Relaxed structures: Cu3TaSe4

A uniaxial stress strained Cu3TaSe4 along [111]. Positive strain is tensile. Indices refer to the conventional cell of the ordered crystal (P-43m). The atoms and the rest of the lattice relaxed, so that the only stress is the imposed one.

Cu3TaSe4 (P-43m), relaxed in LDA+U (VASP):
{"group": "P-43m", "cell": {"a": 5.539}, "sites": [["Cu", "3d", 0, 0, 0.5], ["Se", "4e", 0.2529, 0.2529, 0.7471], ["Ta", "1a", 0, 0, 0]]}

Cu3TaSe4 (P-43m), relaxed in r2SCAN+D3(BJ) (our DFT code):
{"group": "P-43m", "cell": {"a": 5.605}, "sites": [["Cu", "3d", 0, 0, 0.5], ["Se", "4e", 0.2518, 0.2518, 0.7482], ["Ta", "1a", 0, 0, 0]]}

Cu3TaSe4 (P-43m), relaxed in optB88-vdW (CP2K):
{"group": "P-43m", "cell": {"a": 5.711}, "sites": [["Cu", "3d", 0, 0, 0.5], ["Se", "4e", 0.2509, 0.2509, 0.7491], ["Ta", "1a", 0, 0, 0]]}

Cu3TaSe4 (P-43m), +0.8% uniaxial strain along [111], relaxed in r2SCAN (our DFT code):
{"group": "R3m", "cell": {"a": 7.997, "c": 9.893}, "sites": [["Cu", "9b", 0.0007, 0.5003, 0.4996], ["Se", "3a", 0, 0, 0.2472], ["Se", "9b", 0.1671, 0.3342, 0.5846], ["Ta", "3a", 0, 0, 0.0003]]}

Cu3TaSe4 (P-43m), +0.8% uniaxial strain along [111], relaxed in PBEsol (our DFT code):
{"group": "R3m", "cell": {"a": 7.894, "c": 9.767}, "sites": [["Cu", "9b", 0.0007, 0.5004, 0.4996], ["Se", "3a", 0, 0, 0.2504], ["Se", "9b", 0.0034, 0.5017, 0.2502], ["Ta", "3a", 0, 0, 0.0003]]}

Cu3TaSe4 (P-43m), +0.8% uniaxial strain along [111], relaxed in LDA+U (VASP):
{"group": "R3m", "cell": {"a": 7.814, "c": 9.67}, "sites": [["Cu", "9b", 0.0008, 0.5004, 0.4995], ["Se", "3a", 0, 0, 0.2512], ["Se", "9b", 0.0046, 0.5023, 0.25], ["Ta", "3a", 0, 0, 0.0003]]}

Cu3TaSe4 (P-43m), +0.8% uniaxial strain along [111], relaxed in r2SCAN+D3(BJ) (our DFT code):
{"group": "R3m", "cell": {"a": 7.91, "c": 9.786}, "sites": [["Cu", "9b", 0.0007, 0.5004, 0.4995], ["Se", "3a", 0, 0, 0.2501], ["Se", "9b", 0.003, 0.5015, 0.2503], ["Ta", "3a", 0, 0, 0.0004]]}

Cu3TaSe4 (P-43m), +0.8% uniaxial strain along [111], relaxed in optB88-vdW (CP2K):
{"group": "R3m", "cell": {"a": 8.059, "c": 9.972}, "sites": [["Cu", "9b", 0.0009, 0.5005, 0.4995], ["Se", "3a", 0, 0, 0.2493], ["Se", "9b", 0.0019, 0.501, 0.2506], ["Ta", "3a", 0, 0, 0.0004]]}

Cu3TaSe4 (P-43m), +1.6% uniaxial strain along [111], relaxed in r2SCAN (our DFT code):
{"group": "R3m", "cell": {"a": 7.98, "c": 9.972}, "sites": [["Cu", "9b", 0.0013, 0.5007, 0.4992], ["Se", "3a", 0, 0, 0.2456], ["Se", "9b", 0.1668, 0.3337, 0.5854], ["Ta", "3a", 0, 0, 0.0006]]}

Cu3TaSe4 (P-43m), +1.6% uniaxial strain along [111], relaxed in PBEsol (our DFT code):
{"group": "R3m", "cell": {"a": 7.877, "c": 9.845}, "sites": [["Cu", "9b", 0.0014, 0.5007, 0.4991], ["Se", "3a", 0, 0, 0.2487], ["Se", "9b", 0.004, 0.502, 0.2511], ["Ta", "3a", 0, 0, 0.0006]]}

Cu3TaSe4 (P-43m), +1.6% uniaxial strain along [111], relaxed in LDA+U (VASP):
{"group": "R3m", "cell": {"a": 7.796, "c": 9.747}, "sites": [["Cu", "9b", 0.0016, 0.5008, 0.4991], ["Se", "3a", 0, 0, 0.2495], ["Se", "9b", 0.0053, 0.5026, 0.2509], ["Ta", "3a", 0, 0, 0.0007]]}

Cu3TaSe4 (P-43m), +1.6% uniaxial strain along [111], relaxed in r2SCAN+D3(BJ) (our DFT code):
{"group": "R3m", "cell": {"a": 7.893, "c": 9.864}, "sites": [["Cu", "9b", 0.0014, 0.5007, 0.4991], ["Se", "3a", 0, 0, 0.2485], ["Se", "9b", 0.0036, 0.5018, 0.2512], ["Ta", "3a", 0, 0, 0.0007]]}

Cu3TaSe4 (P-43m), +1.6% uniaxial strain along [111], relaxed in optB88-vdW (CP2K):
{"group": "R3m", "cell": {"a": 8.042, "c": 10.051}, "sites": [["Cu", "9b", 0.0016, 0.5008, 0.4991], ["Se", "3a", 0, 0, 0.2476], ["Se", "9b", 0.0025, 0.5013, 0.2515], ["Ta", "3a", 0, 0, 0.0006]]}

Cu3TaSe4 (P-43m), +2.4% uniaxial strain along [111], relaxed in r2SCAN (our DFT code):
{"group": "R3m", "cell": {"a": 7.965, "c": 10.05}, "sites": [["Cu", "9b", 0.002, 0.501, 0.4988], ["Se", "3a", 0, 0, 0.244], ["Se", "9b", 0.0002, 0.5001, 0.2529], ["Ta", "3a", 0, 0, 0.0009]]}

Cu3TaSe4 (P-43m), +2.4% uniaxial strain along [111], relaxed in PBEsol (our DFT code):
{"group": "R3m", "cell": {"a": 7.86, "c": 9.922}, "sites": [["Cu", "9b", 0.0021, 0.5011, 0.4987], ["Se", "3a", 0, 0, 0.247], ["Se", "9b", 0.0046, 0.5023, 0.2519], ["Ta", "3a", 0, 0, 0.0009]]}

Cu3TaSe4 (P-43m), +2.4% uniaxial strain along [111], relaxed in LDA+U (VASP):
{"group": "R3m", "cell": {"a": 7.779, "c": 9.823}, "sites": [["Cu", "9b", 0.0024, 0.5012, 0.4986], ["Se", "3a", 0, 0, 0.2479], ["Se", "9b", 0.006, 0.503, 0.2518], ["Ta", "3a", 0, 0, 0.001]]}

Cu3TaSe4 (P-43m), +2.4% uniaxial strain along [111], relaxed in r2SCAN+D3(BJ) (our DFT code):
{"group": "R3m", "cell": {"a": 7.877, "c": 9.941}, "sites": [["Cu", "9b", 0.0022, 0.5011, 0.4987], ["Se", "3a", 0, 0, 0.2469], ["Se", "9b", 0.0041, 0.5021, 0.252], ["Ta", "3a", 0, 0, 0.001]]}

Cu3TaSe4 (P-43m), +2.4% uniaxial strain along [111], relaxed in optB88-vdW (CP2K):
{"group": "R3m", "cell": {"a": 8.025, "c": 10.13}, "sites": [["Cu", "9b", 0.0021, 0.501, 0.4987], ["Se", "3a", 0, 0, 0.246], ["Se", "9b", 0.0031, 0.5015, 0.2523], ["Ta", "3a", 0, 0, 0.0009]]}

Cu3TaSe4 (P-43m), +2.4% uniaxial strain along [111], other dimensions held, relaxed in r2SCAN (our DFT code):
{"group": "R3m", "cell": {"a": 8.014, "c": 10.05}, "sites": [["Cu", "9b", 0.0015, 0.5008, 0.4991], ["Se", "3a", 0, 0, 0.2437], ["Se", "9b", 0.1676, 0.3351, 0.5861], ["Ta", "3a", 0, 0, 0.0007]]}

Cu3TaSe4 (P-43m), +2.4% uniaxial strain along [111], other dimensions held, relaxed in PBEsol (our DFT code):
{"group": "R3m", "cell": {"a": 7.912, "c": 9.922}, "sites": [["Cu", "9b", 0.0016, 0.5008, 0.499], ["Se", "3a", 0, 0, 0.2467], ["Se", "9b", 0.0024, 0.5012, 0.2518], ["Ta", "3a", 0, 0, 0.0007]]}

Cu3TaSe4 (P-43m), +2.4% uniaxial strain along [111], other dimensions held, relaxed in LDA+U (VASP):
{"group": "R3m", "cell": {"a": 7.833, "c": 9.823}, "sites": [["Cu", "9b", 0.0018, 0.5009, 0.499], ["Se", "3a", 0, 0, 0.2475], ["Se", "9b", 0.0036, 0.5018, 0.2516], ["Ta", "3a", 0, 0, 0.0007]]}

Cu3TaSe4 (P-43m), +2.4% uniaxial strain along [111], other dimensions held, relaxed in r2SCAN+D3(BJ) (our DFT code):
{"group": "R3m", "cell": {"a": 7.927, "c": 9.941}, "sites": [["Cu", "9b", 0.0016, 0.5008, 0.499], ["Se", "3a", 0, 0, 0.2466], ["Se", "9b", 0.002, 0.501, 0.2519], ["Ta", "3a", 0, 0, 0.0008]]}

Cu3TaSe4 (P-43m), +2.4% uniaxial strain along [111], other dimensions held, relaxed in optB88-vdW (CP2K):
{"group": "R3m", "cell": {"a": 8.077, "c": 10.13}, "sites": [["Cu", "9b", 0.0018, 0.5009, 0.499], ["Se", "3a", 0, 0, 0.2457], ["Se", "9b", 0.0009, 0.5004, 0.2522], ["Ta", "3a", 0, 0, 0.0007]]}
